Trigonal Ba3Si2GeO9 from first principles

Ba3Si2GeO9 was modelled from BaSiO3 (R-3m) by replacing 33.3% of the Si by Ge in an ordered pattern.

How was it computed?
We optimised the atoms and lattice with plane-wave r2SCAN in VASP, keeping the symmetry. We then ran G0W0@r2SCAN (VASP) on the result.

Computing times, on virtual CPUs of a shared Intel Xeon server
Method | k-points | One run
r2SCAN (VASP) | 5×5×5 | 4.1 min on 2 CPUs
mBJ (VASP) | 5×5×5 | 4.6 min on 2 CPUs
SCAN+rVV10 (VASP) | 5×5×5 | 3 min on 4 CPUs
DD-PBE0 (VASP) | 3×3×3 | 3.4 min on 16 CPUs
HSE06 (VASP) | 3×3×3 | 6.8 min on 16 CPUs
G0W0@r2SCAN (VASP) | 3×3×3 | 16 min on 16 CPUs
evGW@r2SCAN (VASP) | 2×2×2 | 6.3 min on 16 CPUs
One run is the wall time to compute the 15-atom cell from scratch, at fixed geometry with those k-points, plus any analysis of its bands, orbitals and charges, which differs between methods. One run of DD-PBE0 (VASP) leaves out the run for its permittivity. Semilocal runs correct the energies, forces and stresses of HSE06 (VASP) for a coarse k-mesh, and a single run's time leaves them out.

A machine-learned potential finds that this structure, once disturbed, distorts and gains at least 97 meV per atom. The G0W0@r2SCAN gap is rough, as its basis and k-mesh aren't fully converged.

Where are the atoms?
The crystal is trigonal (R-3m). Its primitive cell in fractional coordinates:
a, b, c = 5.564, 5.564, 7.537 Å; α, β, γ = 111.66°, 111.66°, 60°
O 0.5 0.5 0
O 0 0.5 0
O 0.5 0 0
O 0.7075 0.2711 0.686
O 0.2925 0.7289 0.314
O 0.7075 0.7075 0.686
O 0.2925 0.2925 0.314
O 0.2711 0.7075 0.686
O 0.7289 0.2925 0.314
Ge 0.5 0.5 0.5
Si 0.3793 0.3793 0.1378
Si 0.6207 0.6207 0.8622
Ba 0 0 0
Ba 0.2153 0.2153 0.6459
Ba 0.7847 0.7847 0.3541

What does the calculation predict?
Property | Method and value
Band gap (eV) | r2SCAN gives 4.29, G0W0@r2SCAN gives 5.77
Formation energy (eV/atom) | r2SCAN gives −2.796
Volume per atom (Å³) | r2SCAN gives 12.19
Bulk modulus (GPa) | r2SCAN gives 141

In r2SCAN the gap is indirect; the valence edge is mainly O p; the conduction edge is mainly Si s and O s. evGW@r2SCAN tends to overestimate gaps. The self-consistent evGW@r2SCAN in the program VASP gives a band gap of 6.20 eV.

What is known of its stability?
At 0 K, PBEsol in the program VASP finds no imaginary vibration at the zone centre, though the machine-learned potential SevenNet-0 finds it unstable, with imaginary vibration at the zone centre (down to 151i cm⁻¹).